Relaxed structures: Sr2HfTiO6

In Sr2HfTiO6, every Hf atom was replaced by Zr or Sn. Each began in the structure of Sr2HfTiO6, and the atoms and the lattice relaxed within its symmetry.

Sr2ZrTiO6 (Pmm2), unstable to distortion according to a learned potential, relaxed in r2SCAN (VASP):
{"group": "Pmm2", "cell": {"a": 4.042, "b": 7.999, "c": 4.112}, "sites": [["O", "1a", 0, 0, 0.4367], ["O", "1b", 0, 0.5, 0.4449], ["O", "1c", 0.5, 0, 0.9649], ["O", "1d", 0.5, 0.5, 0.9308], ["O", "2g", 0, 0.262, 0.9505], ["Sr", "2h", 0.5, 0.2627, 0.3928], ["Ti", "1b", 0, 0.5, 0.8916], ["Zr", "1a", 0, 0, 0.9246]]}

Sr2SnTiO6 (Pmm2), unstable to distortion according to a learned potential, relaxed in r2SCAN (VASP):
{"group": "Pmm2", "cell": {"a": 3.997, "b": 7.957, "c": 4.017}, "sites": [["O", "1a", 0, 0, 0.4297], ["O", "1b", 0, 0.5, 0.4396], ["O", "1c", 0.5, 0, 0.9316], ["O", "1d", 0.5, 0.5, 0.9346], ["O", "2g", 0, 0.2583, 0.9373], ["Sn", "1a", 0, 0, 0.9285], ["Sr", "2h", 0.5, 0.2586, 0.4172], ["Ti", "1b", 0, 0.5, 0.9071]]}
